Relaxed structures: Sn2WMo2S10

One point defect at a time was put into Sn2WMo2S10: S vacancy (site 3 of 6); S-on-Mo antisite; W-on-Mo antisite. The perfect cell has 30 atoms. Its lattice was held, and the atoms relaxed.

Sn2WMo2S10 (P1), relaxed in r2SCAN+rVV10:
30
Lattice="-3.7289 0 -6.0877 -2.8378 8.711 0.0244 7.6223 0 -6.1853" pbc="T T T"
S 4.586 0.001 -10.734
S 1.775 1.593 -10.725
S 1.961 5.481 -10.689
S 2.61 0.001 -7.701
S -0.201 1.594 -7.656
S 5.475 1.594 -7.705
S 2.798 3.235 -7.719
S -0.044 5.48 -7.695
S 2.637 7.114 -7.68
S -3.038 7.114 -7.631
W 6.469 -0.001 -6.182
Mo 3.599 1.539 -6.159
Sn 6.487 3.461 -6.171
W 0.794 -0.001 -6.133
Mo -2.077 1.539 -6.11
Sn 0.811 3.461 -6.123
Sn -2.026 5.247 -6.098
Sn 3.649 5.247 -6.147
Mo -4.917 7.172 -6.086
Mo 0.759 7.172 -6.134
S 2.639 0.001 -4.597
S -0.172 1.593 -4.589
S 2.856 3.235 -4.577
S 0.014 5.481 -4.552
S -3.009 7.114 -4.565
S 2.666 7.114 -4.614
S -2.819 3.235 -4.528
S 0.663 0.001 -1.565
S 0.852 3.235 -1.582
S -1.991 5.48 -1.558

Sn2WMo2S10 (P1), relaxed in rVV10:
30
Lattice="-3.8237 0 -6.0168 -2.8999 9.0177 0.018 7.7759 0 -6.0886" pbc="T T T"
S 4.63 0 -10.575
S 1.775 1.613 -10.548
S 2.013 5.773 -10.495
S 2.872 3.245 -7.664
S 2.627 0 -7.615
S -0.223 1.616 -7.591
S 5.576 1.616 -7.627
S -0.028 5.774 -7.645
S -3.122 7.401 -7.573
S 2.678 7.401 -7.609
W 0.742 -0.001 -6.055
W 6.541 -0.001 -6.091
Mo 3.655 1.589 -6.08
Mo 0.756 7.429 -6.061
Mo -2.145 1.589 -6.044
Sn -4.964 3.591 -5.992
Sn 0.835 3.591 -6.028
Sn -2.064 5.427 -6.01
Sn 3.736 5.427 -6.046
Mo -5.044 7.429 -6.025
S 2.654 0 -4.522
S -0.201 1.613 -4.496
S 2.937 3.246 -4.46
S -3.1 7.403 -4.477
S 2.7 7.403 -4.513
S -2.863 3.246 -4.424
S 0.037 5.773 -4.442
S 0.651 0 -1.562
S 0.896 3.245 -1.611
S -2.004 5.774 -1.593

A neutral S vacancy (site 3 of 6) in Sn2WMo2S10 (P1), 30-atom cell, relaxed in r2SCAN+rVV10:
29
Lattice="-3.7289 0 -6.0877 -2.8378 8.711 0.0244 7.6223 0 -6.1853" pbc="T T T"
Sn 2.674 3.485 -12.169
S 1.807 1.51 -10.81
S 1.688 8.689 -10.758
S 2.819 5.617 -10.598
S 2.813 3.105 -7.972
S 2.651 0.04 -7.877
S 2.566 7.203 -7.86
S 5.567 1.556 -7.755
S -0.078 1.621 -7.5
S -2.997 7.004 -7.517
S 0.21 5.309 -7.445
Sn 3.128 5.114 -6.627
Sn -1.947 5.001 -6.398
Mo 3.631 1.61 -6.336
Mo -1.96 1.361 -6.226
Mo 0.672 7.318 -6.222
W 3.617 8.638 -6.226
W -1.807 8.656 -6.14
Mo -4.934 7.149 -6.023
S 2.596 6.947 -4.772
S -2.581 3.16 -4.737
S 3.154 3.428 -4.729
S -1.234 6.64 -4.715
S 2.825 0.256 -4.596
S -0.197 1.103 -4.489
Sn 0.567 3.558 -4.301
S 0.83 3.121 -1.709
S -2.168 8.602 -1.61
S -2.159 5.423 -1.35

A neutral S vacancy (site 3 of 6) in Sn2WMo2S10 (P1), 30-atom cell, relaxed in rVV10:
29
Lattice="-3.8237 0 -6.0168 -2.8999 9.0177 0.018 7.7759 0 -6.0886" pbc="T T T"
Sn 2.678 3.654 -11.777
S 1.762 1.458 -10.576
S 1.673 8.982 -10.608
S 2.844 3.19 -7.893
S 2.668 0.058 -7.777
S 2.597 7.496 -7.782
S 5.647 1.621 -7.635
S -3.091 7.225 -7.516
S -0.156 1.582 -7.436
S 0.22 5.56 -7.405
Sn 3.237 5.305 -6.576
Sn -1.996 5.159 -6.363
Mo 3.705 1.684 -6.253
Mo 0.648 7.586 -6.162
Mo -2.067 1.447 -6.127
W -1.951 8.881 -6.101
W 3.614 8.956 -6.13
Mo -5.034 7.409 -5.998
S -1.258 6.852 -4.655
S 2.59 7.208 -4.677
S -2.508 3.274 -4.593
S 3.319 3.536 -4.641
S 2.802 0.265 -4.547
S -0.264 1.047 -4.417
Sn 0.616 3.559 -4.332
S -4.658 6.024 -4.304
S 0.831 3.22 -1.69
S -2.266 8.972 -1.609
S -2.149 5.668 -1.345

A neutral S-on-Mo antisite in Sn2WMo2S10 (P1), 30-atom cell, relaxed in r2SCAN+rVV10:
30
Lattice="-3.7289 0 -6.0877 -2.8378 8.711 0.0244 7.6223 0 -6.1853" pbc="T T T"
S 4.624 0.009 -10.745
S 1.733 1.571 -10.738
S 2.023 5.493 -10.72
S 2.5 0.115 -7.682
S 5.417 1.552 -7.714
S -0.286 1.663 -7.658
S 2.819 3.315 -7.732
S 2.734 7.166 -7.719
S -0.078 5.301 -7.639
S -2.972 7.159 -7.648
Mo 3.565 1.589 -6.158
Sn 6.417 3.463 -6.19
Sn 3.672 5.31 -6.185
W 3.643 8.685 -6.166
W 0.752 0.074 -6.139
Mo -2.112 1.591 -6.114
Sn 0.863 3.325 -6.1
Sn -2.129 5.258 -6.081
S 0.931 6.467 -6.087
Mo -4.854 7.178 -6.104
S 2.515 0.16 -4.586
S -0.27 1.652 -4.572
S 2.893 3.343 -4.572
S -2.961 7.169 -4.555
S 2.776 7.167 -4.579
S -2.856 3.315 -4.526
S -0.008 5.332 -4.529
S 0.706 0.018 -1.572
S 0.814 3.313 -1.588
S -1.9 5.493 -1.583

A neutral S-on-Mo antisite in Sn2WMo2S10 (P1), 30-atom cell, relaxed in rVV10:
30
Lattice="-3.8237 0 -6.0168 -2.8999 9.0177 0.018 7.7759 0 -6.0886" pbc="T T T"
Sn 2.712 3.64 -11.911
S 1.735 1.555 -10.682
S 1.822 9.007 -10.567
S 2.113 5.783 -10.45
S 2.865 3.377 -7.776
S 2.531 0.082 -7.661
S 5.568 1.473 -7.739
S -0.297 1.748 -7.588
S 2.869 7.399 -7.646
S -3.055 7.506 -7.643
S -0.152 5.559 -7.49
Mo 3.657 1.681 -6.406
W 0.666 0.081 -6.085
W 3.754 8.936 -6.12
Mo -2.178 1.63 -6.04
Sn -2.325 5.417 -5.957
Sn 3.745 5.547 -5.996
Mo -4.929 7.425 -6.034
Sn 0.816 3.493 -5.935
S 0.798 6.677 -5.904
S 2.529 0.365 -4.632
S 3.025 3.336 -4.574
S -0.309 1.676 -4.466
S -2.903 3.285 -4.365
S -2.994 7.542 -4.441
S 2.909 7.493 -4.422
S -0.039 5.539 -4.334
S -2.128 9.011 -1.566
S 0.736 3.283 -1.543
S -1.911 5.721 -1.538

A neutral W-on-Mo antisite in Sn2WMo2S10 (P1), 30-atom cell, relaxed in r2SCAN+rVV10:
30
Lattice="-3.7289 0 -6.0877 -2.8378 8.711 0.0244 7.6223 0 -6.1853" pbc="T T T"
S 4.58 0 -10.733
S 1.778 1.601 -10.726
S 1.963 5.481 -10.69
S -0.2 1.597 -7.657
S 5.478 1.603 -7.704
S 2.792 3.231 -7.718
S -0.033 5.491 -7.69
S 2.632 7.108 -7.68
S -0.223 8.71 -7.68
S -3.035 7.12 -7.63
W 6.465 0.002 -6.182
Mo 3.602 1.535 -6.158
Sn 6.489 3.462 -6.172
W 0.793 0.003 -6.132
Mo -2.078 1.534 -6.11
Sn 0.808 3.45 -6.118
Sn -2.036 5.245 -6.1
Sn 3.652 5.238 -6.148
Mo -4.914 7.176 -6.085
W 0.759 7.18 -6.138
S -0.175 1.593 -4.584
S 2.853 3.232 -4.576
S 0.022 5.494 -4.558
S -3.007 7.119 -4.565
S 2.656 7.109 -4.617
S -0.194 8.705 -4.57
S -2.819 3.226 -4.528
S 0.853 3.228 -1.583
S -1.988 5.484 -1.559
S -2.178 8.71 -1.541

A neutral W-on-Mo antisite in Sn2WMo2S10 (P1), 30-atom cell, relaxed in rVV10:
30
Lattice="-3.8237 0 -6.0168 -2.8999 9.0177 0.018 7.7759 0 -6.0886" pbc="T T T"
S 1.727 9.016 -10.556
S 1.778 1.619 -10.548
S 2.012 5.774 -10.494
S 2.87 3.245 -7.661
S 2.632 0 -7.617
S -0.222 1.616 -7.587
S 5.581 1.622 -7.626
S -0.027 5.79 -7.647
S -3.121 7.409 -7.572
S 2.675 7.402 -7.611
W 0.741 0.002 -6.053
W 6.541 0.005 -6.091
Mo 3.66 1.591 -6.078
W 0.759 7.431 -6.068
Mo -2.147 1.586 -6.042
Sn -4.96 3.589 -5.993
Sn 0.835 3.576 -6.02
Sn -2.076 5.421 -6.016
Sn 3.739 5.412 -6.046
Mo -5.045 7.429 -6.025
S -0.203 1.609 -4.491
S 2.937 3.244 -4.456
S -3.101 7.408 -4.478
S 2.693 7.403 -4.517
S -0.237 9.011 -4.504
S -2.864 3.239 -4.42
S 0.034 5.788 -4.448
S 0.897 3.237 -1.616
S -2.005 5.777 -1.593
S -2.252 9.017 -1.544
